Mg2InO4 (I4/mmm)

This crystal was built from Ca2AlO4 (I4/mmm) by replacing Ca by Mg, then replacing Al by In.

Method
Structure relaxed by r2SCAN in the program VASP. Relaxed separately: the machine-learned potential MACE-MPA-0 and optPBE-vdW (VASP).

Computing times, on virtual CPUs of a shared Intel Xeon server
Method | k-points | One run
r2SCAN (VASP) | 11×11×11 | not given
r2SCAN (GPAW) | 11×11×11 | 11 min on 8 CPUs
optPBE-vdW (VASP) | 11×11×11 | not given
r2SCAN+D3(BJ) (VASP) | 11×11×11 | not given
MACE-MPA-0 | n/a | under 1 s on 1 CPU
One run is the wall time to compute the 7-atom cell from scratch, at fixed geometry with those k-points, plus any analysis of its bands, orbitals and charges, which differs between methods.

A machine-learned potential finds that this structure, once disturbed, distorts and gains at least 401 meV per atom. optPBE-vdW is a nonlocal van der Waals functional whose exchange was fitted to molecular dimers. The density of states is a broadened average over interpolated bands, and can be 20% or more from the value at the Fermi level itself.

Structure
Tetragonal, I4/mmm (No. 139), with a = 4.086 Å, c = 10.883 Å
O 4c (0, 1/2, 0), 4e (0, 0, 0.1956)
In 2a (0, 0, 0)
Mg 4e (0, 0, 0.3666)

Properties
Formation energy (eV/atom): r2SCAN gives −1.610, MACE-MPA-0 gives −1.559
Volume per atom (Å³): r2SCAN gives 12.98, MACE-MPA-0 gives 13.54, optPBE-vdW gives 13.42
Density of states at E_F (states/eV per atom): r2SCAN gives 0.85, optPBE-vdW gives 0.87

It has no band gap in r2SCAN, and the states at the Fermi level are mainly O p. The hybrid HSE06 in the program VASP has no result, as it failed a test of convergence.

Stability
At 0 K, MACE-MPA-0 finds it unstable, with imaginary vibration at the zone centre (down to 265i cm⁻¹).